Tetragonal Cs2UI4Br2 from first principles

Cs2UI4Br2 was modelled from Cs2UBr6 (I4/mmm) by replacing 66.7% of the Br by I in an ordered pattern.

PBEsol: plane-wave DFT (our DFT code), gave the structure
HSE06: hybrid DFT (our DFT code), at the PBEsol geometry

Computing times, on virtual CPUs of a shared Intel Xeon server
Method | k-points | One run
PBEsol (our DFT code) | 5×5×5 | 47 s on 8 CPUs
r2SCAN (VASP) | 5×5×5 | not given
rMS-RPBEl (VASP) | 5×5×5 | not given
TPSSh (VASP) | 3×3×3 | not given
HSE06 (our DFT code) | 5×5×5 | 5.9 min on 16 CPUs
One run is the wall time to compute the 9-atom cell from scratch, at fixed geometry with those k-points, plus any analysis of its bands, orbitals and charges, which differs between methods.

Spin-orbit coupling is left out of the properties listed below, though the crystal holds I. The formation energy's elemental references include the Br2 molecule and the I2 molecule. In compounds of U, Np and Pu the orbital moment opposes the spin and is usually the larger, so a spin moment doesn't compare with a measured moment. Spin-orbit coupling is left out of the properties listed below, though it is strong in a 5f shell. Spin-orbit coupling splits 5f bands by about 1 eV, so the gaps, masses and densities of states of a method without it are rough. PBEsol: Without a Hubbard U, the 5f levels lie too near the Fermi level, and PBEsol's volumes for magnetic 5f compounds are typically 4 to 5% below the measured ones. HSE06: A partly filled 5f shell can settle in one of several states, which need not be the lowest, nor the same in every cell. The spins were started parallel, and another order may lie lower.

The crystal is tetragonal (I4/mmm). Its primitive cell in extended XYZ format, in Å:
9
Lattice="3.935 3.935 5.8715 4.1518 -4.1518 5.8715 8.0868 -0.2168 0" pbc="T T T"
I 6.049 1.821 5.872
I 8.087 -0.217 2.99
I 8.087 -0.217 8.753
I 10.124 -2.254 5.872
Br 6.075 -2.229 5.872
Br 10.099 1.795 5.872
Cs 4.043 -0.108 2.936
Cs 12.13 -0.325 8.807
U 0 0 0

At 0 K, the machine-learned potential PET-OMat-S finds a vibration that is very soft or unstable.

Property | Method and value
Band gap (eV) | PBEsol gives 0.04, HSE06 gives 2.73
Formation energy (eV/atom) | PBEsol gives −1.471
Spin moment per atom (μB) | PBEsol gives 0.22, HSE06 gives 0.22
Volume per atom (Å³) | PBEsol gives 42.63

The PBEsol gap is so narrow that the bands may be crossed or inverted. The machine-learned potential PET-OMat-S disagrees on the volume per atom, giving 48.26 Å³. r2SCAN in the program VASP disagrees on the volume per atom, giving 45.64 Å³.